Computed properties of Sc3HfCd4 (P4/mmm)

Sc3HfCd4 was modelled from Sc3HfZn4 (P4/mmm) by replacing Zn by Cd.

We optimised the atoms and lattice with plane-wave r2SCAN in our DFT code, keeping the symmetry. For comparison we relaxed it with the hybrid HSE06 (our DFT code), PBEsol (our DFT code) and the hybrid HSE03+SOC (our DFT code).

Computing times, on virtual CPUs of a shared AMD EPYC server
Method | k-points | One run
r2SCAN (our DFT code) | 11×11×3 | 50 s on 1 CPU
r2SCAN (VASP) | 11×11×3 | not given
PBEsol (our DFT code) | 11×11×3 | 28 s on 1 CPU
r2SCAN+SOC (our DFT code) | 11×11×3 | 1.7 min on 2 CPUs
HSE06 (our DFT code) | 9×9×3 | 31 s on 8 CPUs
HSE03+SOC (our DFT code) | 9×9×3 | 3.9 min on 16 CPUs
One run is the wall time to compute the 8-atom cell from scratch, at fixed geometry with those k-points, plus any analysis of its bands, orbitals and charges, which differs between methods.

HSE06 tends to make a metal's bands too wide and its moments too large, so a GGA is often nearer to measurement. HSE03+SOC tends to make a metal's bands too wide and its moments too large, so a GGA is often nearer to measurement. HSE03 is the screened hybrid HSE with about the range that was first printed for it, which is shorter than HSE06's. The density of states is a broadened average over interpolated bands, and can be 20% or more from the value at the Fermi level itself.

The crystal is tetragonal (P4/mmm). Its primitive cell in fractional coordinates:
a, b, c = 3.484, 3.484, 14.19 Å; α, β, γ = 90°, 90°, 90°
Sc 0 0 0
Sc 0 0 0.2516
Sc 0 0 0.7484
Cd 0.5 0.5 0.1274
Cd 0.5 0.5 0.8726
Cd 0.5 0.5 0.3759
Cd 0.5 0.5 0.6241
Hf 0 0 0.5

Property | r2SCAN | HSE06 | PBEsol | HSE03+SOC
Formation energy (eV/atom) | −0.236 | −0.224 | −0.231 | n/a
Volume per atom (Å³) | 21.54 | 21.78 | 20.91 | 21.82
Bulk modulus (GPa) | 81 | 79 | 84 | n/a
Density of states at E_F (states/eV per atom) | 0.88 | 0.58 | 1.07 | 0.67
Shear modulus (GPa) | 35 | 38 | 34 | n/a
Highest phonon at Γ (cm⁻¹) | n/a | 199 | 196 | n/a

It has no band gap in r2SCAN, and the states at the Fermi level are mainly Sc d. It has none in HSE06 or HSE03+SOC either.

At 0 K, PBEsol finds no imaginary vibration at the zone centre.